Computed properties of MgTiGa2 (P4/mmm)

This crystal was built from MgZrGa2 (P4/mmm) by replacing Zr by Ti.

How was it computed?
Our DFT code relaxed the cell in r2SCAN, with our DFT code's soft PAW datasets, plane waves to 500 eV, Gaussian smearing of 0.1 eV. A copy was also relaxed with PBEsol (our DFT code).

Computing times, on virtual CPUs of a shared AMD EPYC server
Method | k-points | One run
r2SCAN (our DFT code) | 8×8×9 | 18 s on 1 CPU
PBEsol (our DFT code) | 8×8×9 | 14 s on 1 CPU
TASK (VASP) | 8×8×9 | not given
MS2 (GPAW) | 8×8×9 | not given
HSE06 (our DFT code) | 7×7×7 | 37 s on 2 CPUs
PBEsol+DMFT (w2dynamics) | 14×14×14 | not given
One run is the wall time to compute the 4-atom cell from scratch, at fixed geometry with those k-points, plus any analysis of its bands, orbitals and charges, which differs between methods. DMFT's k-points and times are for primitive cells, which can have fewer atoms, and one run covers its bands and all the iterations of its loop.

The plasma energy is the unscreened one, from the bands' slopes on the Fermi surface, which was sampled on a fine grid of its own, and not on the k-mesh. It is not the plasmon's energy, which is shifted by transitions between bands. Among metals that have been measured, Drude fits to optical data mostly come within 10% of such values for simple and noble metals. They are up to about 40% lower for transition metals and their compounds, and lower still for strongly correlated ones. The mean over directions is a root mean square. The resistivity is only the part that phonons cause in a perfect, ordered crystal, by the Boltzmann equation with harmonic phonons and no thermal expansion. In tests, half of 74 compounds measured 1.1 to 2 times r2SCAN's value, or 1.2 to 2.1 times PBEsol's, in part from their defects. A quarter measured more, carbides often several times as much, and a few about a third less than was computed. The mean over directions is the inverse of the mean conductivity, and is near a polycrystal's value.

Where are the atoms?
The crystal is tetragonal, P4/mmm (No. 123), with a = 4.079 Å, c = 3.889 Å. Its sites are Mg 1a (0, 0, 0); Ga 2e (0, 1/2, 1/2); Ti 1c (1/2, 1/2, 0).

What does the calculation predict?
Method | Formation energy (eV/atom) | Volume per atom (Å³) | Resistivity from phonons at 300 K (mean over directions), in μΩ cm | Drude plasma energy (mean over directions), in eV
r2SCAN | −0.351 | 16.18 | 10.7 | 4.74
PBEsol | −0.351 | 15.95 | 10.3 | 4.71

It has no band gap in r2SCAN, and the states at the Fermi level are mainly Ti d. It has none in HSE06 either. Dynamical mean-field theory (PBEsol+DMFT in w2dynamics; U = 3.7 eV and J = 0.57 eV on Ti d) describes the paramagnet at 600 K. Such results depend on U and J. The paramagnet is a Fermi liquid. It has a mass enhancement of 1.3 and no large unscreened d moment.

What is known of its stability?
At 0 K, r2SCAN finds no imaginary vibration in a supercell of 108 atoms.